C6ClI2N3O6 (C2)

This crystal was built from C6HBr2N3O6 (C2) by replacing Br by I, then replacing H by Cl.

Our DFT code relaxed the cell in rVV10, with our DFT code's soft PAW datasets, plane waves to 420 eV, Gaussian smearing of 0.02 eV. That geometry also served for the hybrid HSE06+D3(BJ) (our DFT code) and the hybrid HISS+SOC (our DFT code).

Computing times, on virtual CPUs of a shared AMD EPYC server
Method | k-points | One run
rVV10 (our DFT code) | 3×3×3 | 60 s on 1 CPU
r2SCAN+D3(BJ) (GPAW) | 3×3×3 | not given
HSE06+D3(BJ) (our DFT code) | 3×3×3 | 2.3 min on 2 CPUs
HISS+SOC (our DFT code) | 2×2×2 | 5 min on 2 CPUs
One run is the wall time to compute the 18-atom cell from scratch, at fixed geometry with those k-points, plus any analysis of its bands, orbitals and charges, which differs between methods. Semilocal runs correct the energies, forces and stresses of HSE06+D3(BJ) (our DFT code) for a coarse k-mesh, and a single run's time leaves them out.

An atom moved by 1.0 Å as the cell relaxed, so its bonds may not be those that it was built with. The cell's proportions changed by 27% as it relaxed. The formation energy's elemental references include diamond-cubic C and the I2 molecule. HISS is a doubly range-separated hybrid on PBE, with exact exchange only at middle range. The HSE06+D3(BJ) k-mesh is coarse, which can put its gap about 0.05 eV off.

The crystal is monoclinic (C2). Its primitive cell in extended XYZ format, in Å:
18
Lattice="5.9047 -4.711 0.2854 5.9047 4.711 0.2854 -0.7815 0 5.8931" pbc="T T T"
Cl 5.514 0.42 3.232
C 5.514 -4.09 3.232
C 6.442 -3.428 2.419
C 4.586 -3.428 4.045
C 6.427 -2.025 2.451
C 4.601 -2.025 4.013
C 5.514 -1.301 3.232
N 7.401 -1.262 1.637
N 3.627 -1.262 4.827
N 5.514 3.836 3.232
O 7.398 -1.449 0.407
O 3.63 -1.449 6.057
O 8.166 -0.495 2.229
O 2.862 -0.495 4.235
O 4.963 3.273 2.279
O 6.064 3.273 4.185
I 1.955 0.215 0.987
I 9.073 0.215 5.477

At 0 K, rVV10 finds a vibration that is very soft or unstable.

Property | Method and value
Band gap (eV) | rVV10 gives 1.74, HSE06+D3(BJ) gives 3.06, HISS+SOC gives 3.37
Formation energy (eV/atom) | rVV10 gives −0.050
Volume per atom (Å³) | rVV10 gives 18.33
Harmonic-mean electron mass (m_e) | rVV10 gives 5.117

In rVV10 the gap is indirect; the valence edge is mainly I p and O p; the conduction edge is mainly O p and N p.